RbCs4I3Br2 (P4/mmm)

This crystal was modelled from RbK4Cl3Br2 (P4/mmm; itself made from KCl by substitution) by replacing K by Cs, then replacing Cl by I.

The geometry is from PBE (Quantum ESPRESSO, 80 Ry cutoff) under symmetry constraints. Single-point runs followed with the hybrid HSE06@PBE (GPAW). Values from the machine-learned potential PET-MAD-S 1.6+D3(BJ) follow a separate relaxation.

Computing times, on virtual CPUs of a shared server
Method | k-points | One run
PBE (Quantum ESPRESSO) | 5×5×1 | 2.7 min on 6 CPUs
r2SCAN (VASP) | 5×5×1 | not given
HSE06@PBE (GPAW) | 3×3×1 | not given
PET-MAD-S 1.6+D3(BJ) | n/a | under 1 s on 1 CPU
One run is the wall time to compute the 10-atom cell from scratch, at fixed geometry with those k-points, plus any analysis of its bands, orbitals and charges, which differs between methods.

Spin-orbit coupling is left out of the properties listed below, though the crystal holds I. The formation energy's elemental references include the Br2 molecule and the I2 molecule.

data_RbCs4I3Br2
_symmetry_space_group_name_H-M 'P4/mmm'
_symmetry_Int_Tables_number 123
_cell_length_a 4.517
_cell_length_b 4.517
_cell_length_c 22.629
_cell_angle_alpha 90
_cell_angle_beta 90
_cell_angle_gamma 90
loop_
_atom_site_label
_atom_site_fract_x
_atom_site_fract_y
_atom_site_fract_z
I1 0.5 0.5 0.0983
I2 0.5 0.5 0.5
Cs1 0 0 0.3949
Cs2 0 0 0.204
Br1 0.5 0.5 0.2995
Rb1 0 0 0

Property | Method and value
Band gap (eV) | PBE gives 3.55, HSE06@PBE gives 4.44
Formation energy (eV/atom) | PBE gives −1.710, PET-MAD-S 1.6+D3(BJ) gives −2.066
Volume per atom (Å³) | PBE gives 46.18, PET-MAD-S 1.6+D3(BJ) gives 42.93
Bulk modulus (GPa) | PET-MAD-S 1.6+D3(BJ) gives 14
Highest TO phonon at Γ (cm⁻¹) | PET-MAD-S 1.6+D3(BJ) gives 104

In PBE the gap is indirect; the valence edge is mainly I p.

At 0 K, local-orbital PBEsol in the program SIESTA finds no imaginary vibration at the zone centre.